Relaxed structures: AgCu2I4

Biaxial strain was applied to AgCu2I4 in the (001) plane. Positive strain is tensile. The atoms and the rest of the lattice relaxed, so that the only stress is the imposed one.

AgCu2I4 (P-42m), relaxed in HSE06:
{"group": "P-42m", "cell": {"a": 6.016, "c": 6.416}, "sites": [["Ag", "1a", 0, 0, 0], ["Cu", "2f", 0, 0.5, 0.5], ["I", "4n", 0.2619, 0.2619, 0.2656]]}

AgCu2I4 (P-42m), -2.4% biaxial strain in the (001) plane, relaxed in r2SCAN:
{"group": "P-42m", "cell": {"a": 5.843, "c": 6.587}, "sites": [["Ag", "1a", 0, 0, 0], ["Cu", "2f", 0, 0.5, 0.5], ["I", "4n", 0.2633, 0.2633, 0.2658]]}

AgCu2I4 (P-42m), -2.4% biaxial strain in the (001) plane, relaxed in PBEsol:
{"group": "P-42m", "cell": {"a": 5.752, "c": 6.425}, "sites": [["Ag", "1a", 0, 0, 0], ["Cu", "2f", 0, 0.5, 0.5], ["I", "4n", 0.2659, 0.2659, 0.2622]]}

AgCu2I4 (P-42m), -2.4% biaxial strain in the (001) plane, relaxed in HSE06:
{"group": "P-42m", "cell": {"a": 5.872, "c": 6.682}, "sites": [["Ag", "1a", 0, 0, 0], ["Cu", "2f", 0, 0.5, 0.5], ["I", "4n", 0.2623, 0.2623, 0.2665]]}

AgCu2I4 (P-42m), -1.2% biaxial strain in the (001) plane, relaxed in r2SCAN:
{"group": "P-42m", "cell": {"a": 5.915, "c": 6.471}, "sites": [["Ag", "1a", 0, 0, 0], ["Cu", "2f", 0, 0.5, 0.5], ["I", "4n", 0.2632, 0.2632, 0.2654]]}

AgCu2I4 (P-42m), -1.2% biaxial strain in the (001) plane, relaxed in PBEsol:
{"group": "P-42m", "cell": {"a": 5.822, "c": 6.309}, "sites": [["Ag", "1a", 0, 0, 0], ["Cu", "2f", 0, 0.5, 0.5], ["I", "4n", 0.2657, 0.2657, 0.2618]]}

AgCu2I4 (P-42m), -1.2% biaxial strain in the (001) plane, relaxed in HSE06:
{"group": "P-42m", "cell": {"a": 5.944, "c": 6.547}, "sites": [["Ag", "1a", 0, 0, 0], ["Cu", "2f", 0, 0.5, 0.5], ["I", "4n", 0.2622, 0.2622, 0.2659]]}

AgCu2I4 (P-42m), +1.2% biaxial strain in the (001) plane, relaxed in r2SCAN:
{"group": "P-42m", "cell": {"a": 6.059, "c": 6.249}, "sites": [["Ag", "1a", 0, 0, 0], ["Cu", "2f", 0, 0.5, 0.5], ["I", "4n", 0.2626, 0.2626, 0.2651]]}

AgCu2I4 (P-42m), +1.2% biaxial strain in the (001) plane, relaxed in PBEsol:
{"group": "P-42m", "cell": {"a": 5.964, "c": 6.089}, "sites": [["Ag", "1a", 0, 0, 0], ["Cu", "2f", 0, 0.5, 0.5], ["I", "4n", 0.2649, 0.2649, 0.2613]]}

AgCu2I4 (P-42m), +1.2% biaxial strain in the (001) plane, relaxed in HSE06:
{"group": "P-42m", "cell": {"a": 6.089, "c": 6.299}, "sites": [["Ag", "1a", 0, 0, 0], ["Cu", "2f", 0, 0.5, 0.5], ["I", "4n", 0.2615, 0.2615, 0.2656]]}

AgCu2I4 (P-42m), +2.4% biaxial strain in the (001) plane, relaxed in r2SCAN:
{"group": "P-42m", "cell": {"a": 6.13, "c": 6.14}, "sites": [["Ag", "1a", 0, 0, 0], ["Cu", "2f", 0, 0.5, 0.5], ["I", "4n", 0.2621, 0.2621, 0.2651]]}

AgCu2I4 (P-42m), +2.4% biaxial strain in the (001) plane, relaxed in PBEsol:
{"group": "P-42m", "cell": {"a": 6.035, "c": 5.983}, "sites": [["Ag", "1a", 0, 0, 0], ["Cu", "2f", 0, 0.5, 0.5], ["I", "4n", 0.2643, 0.2643, 0.2614]]}

AgCu2I4 (P-42m), +2.4% biaxial strain in the (001) plane, relaxed in HSE06:
{"group": "P-42m", "cell": {"a": 6.161, "c": 6.193}, "sites": [["Ag", "1a", 0, 0, 0], ["Cu", "2f", 0, 0.5, 0.5], ["I", "4n", 0.2608, 0.2608, 0.2657]]}

AgCu2I4 (P-42m), +2.4% biaxial strain in the (001) plane, other dimensions held, relaxed in r2SCAN:
{"group": "P-42m", "cell": {"a": 6.13, "c": 6.359}, "sites": [["Ag", "1a", 0, 0, 0], ["Cu", "2f", 0, 0.5, 0.5], ["I", "4n", 0.2588, 0.2588, 0.2697]]}

AgCu2I4 (P-42m), +2.4% biaxial strain in the (001) plane, other dimensions held, relaxed in PBEsol:
{"group": "P-42m", "cell": {"a": 6.035, "c": 6.197}, "sites": [["Ag", "1a", 0, 0, 0], ["Cu", "2f", 0, 0.5, 0.5], ["I", "4n", 0.2606, 0.2606, 0.2663]]}

AgCu2I4 (P-42m), +2.4% biaxial strain in the (001) plane, other dimensions held, relaxed in HSE06:
{"group": "P-42m", "cell": {"a": 6.161, "c": 6.415}, "sites": [["Ag", "1a", 0, 0, 0], ["Cu", "2f", 0, 0.5, 0.5], ["I", "4n", 0.2572, 0.2572, 0.2705]]}
